Crystal record: ZrPtSe2Te2 (P3m1)

The starting structure is that of PtSe2 (P-3m1), with 1/2 of the Se replaced by Te and 1/2 of the Pt replaced by Zr in one ordered arrangement.

The geometry is from r2SCAN+D3(BJ) (our DFT code, 500 eV cutoff) under symmetry constraints. Values from the hybrid HSE06+D3(BJ) (our DFT code) and rVV10 (our DFT code) follow a separate relaxation.

Computing times, on virtual CPUs of a shared AMD EPYC server
Method | k-points | One run
r2SCAN+D3(BJ) (our DFT code) | 11×11×3 | 58 s on 1 CPU
rVV10 (our DFT code) | 11×11×3 | 51 s on 1 CPU
TASK (VASP) | 11×11×3 | not given
r2SCAN (GPAW) | 11×11×3 | not given
HSE06+D3(BJ) (our DFT code) | 9×9×3 | 65 s on 4 CPUs
One run is the wall time to compute the 6-atom cell from scratch, at fixed geometry with those k-points, plus any analysis of its bands, orbitals and charges, which differs between methods.

HSE06+D3(BJ) (our DFT code): In tests on layered crystals, this functional made a layer's own lattice about 1% too small, and put the layers about 3% too close. HSE06+D3(BJ) tends to make a metal's bands too wide and its moments too large, so a GGA is often nearer to measurement. The density of states is a broadened average over interpolated bands, and can be 20% or more from the value at the Fermi level itself. The k-mesh alone can make changes of about 3% in the density of states, so its trend here is hardly resolved.

The crystal is trigonal (P3m1). Its primitive cell in fractional coordinates:
a, b, c = 3.869, 3.869, 11.901 Å; α, β, γ = 90°, 90°, 120°
Se 0.3333 0.6667 0.1117
Se 0.3333 0.6667 0.6349
Zr 0 0 0.5084
Te 0.6667 0.3333 0.3533
Te 0.6667 0.3333 0.8872
Pt 0 0 0.0045

Formation energy (eV/atom): r2SCAN+D3(BJ) gives −0.858, HSE06+D3(BJ) gives −0.869, rVV10 gives −0.697
Volume per atom (Å³): r2SCAN+D3(BJ) gives 25.72, HSE06+D3(BJ) gives 23.50, rVV10 gives 26.57
Bulk modulus (GPa): HSE06+D3(BJ) gives 54, rVV10 gives 39
Density of states at E_F (states/eV per atom): r2SCAN+D3(BJ) gives 0.17, HSE06+D3(BJ) gives 0.16, rVV10 gives 0.24
Shear modulus (GPa): HSE06+D3(BJ) gives 39, rVV10 gives 23
Highest phonon at Γ (cm⁻¹): r2SCAN+D3(BJ) gives 243, HSE06+D3(BJ) gives 260, rVV10 gives 223

It has no band gap in r2SCAN+D3(BJ), and the states at the Fermi level are mainly Zr d, Se p and Te p. It has none in HSE06+D3(BJ) either.

At 0 K, r2SCAN+D3(BJ) finds no imaginary vibration at the zone centre.